Crystal record: Co4SbAs3S4 (P1)

This crystal was derived from CoAsS (Pca21) by replacing 25% of the As by Sb in an ordered pattern.

We optimised the atoms and lattice with plane-wave HSE06 in our DFT code. We then ran optB88-vdW+U (VASP; U = 5 eV on Co d) on the result. For comparison we relaxed it with r2SCAN (our DFT code).

Computing times, on virtual CPUs of a shared AMD EPYC server
Method | k-points | One run
HSE06 (our DFT code) | 3×3×3 | 2.7 min on 1 CPU
r2SCAN (our DFT code) | 4×4×4 | 89 s on 1 CPU
optB88-vdW+U (VASP) | 4×4×4 | not given
r2SCAN+rVV10 (our DFT code) | 4×4×4 | 80 s on 1 CPU
MS1 (VASP) | 4×4×4 | not given
One run is the wall time to compute the 12-atom cell from scratch, at fixed geometry with those k-points, plus any analysis of its bands, orbitals and charges, which differs between methods. Semilocal runs correct the energies, forces and stresses of HSE06 (our DFT code) for a coarse k-mesh, and a single run's time leaves them out.

The properties listed below are for a state with no moment on Co. Spin-orbit coupling is left out of the properties listed below, though the crystal holds Sb. The formation energy's elemental references include the S8 molecule. The HSE06 k-mesh is coarse, which can put its gap about 0.05 eV off.

The crystal is triclinic (P1). Its primitive cell in POSCAR format:
Co4SbAs3S4
1.0
5.621 0.0182 -0.0177
0.0182 5.624 0.0181
-0.0177 0.0181 5.6157
S Co Sb As
4 4 1 3
Direct
0.1132 0.1304 0.3836
0.8752 0.876 0.8724
0.383 0.132 0.8811
0.6168 0.8684 0.3804
0.0013 0.2299 0.9957
0.9918 0.7631 0.5094
0.4947 0.2418 0.4985
0.5156 0.7624 0.9956
0.1237 0.6261 0.121
0.8795 0.3699 0.6169
0.384 0.634 0.6181
0.6212 0.366 0.1141

At 0 K, HSE06 finds no imaginary vibration at the zone centre. Its HSE06 energy of mixing from CoAsS and CoSbS in the Pca21 structure is +20 meV/atom.

Property | HSE06 | r2SCAN | optB88-vdW+U
Band gap (eV) | 1.61 | 0.92 | 0.81
Formation energy (eV/atom) | −0.447 | −0.448 | n/a
Volume per atom (Å³) | 14.79 | 14.92 | n/a
Harmonic-mean electron mass (m_e) | n/a | 2.684 | 1.871

In HSE06 the gap is indirect.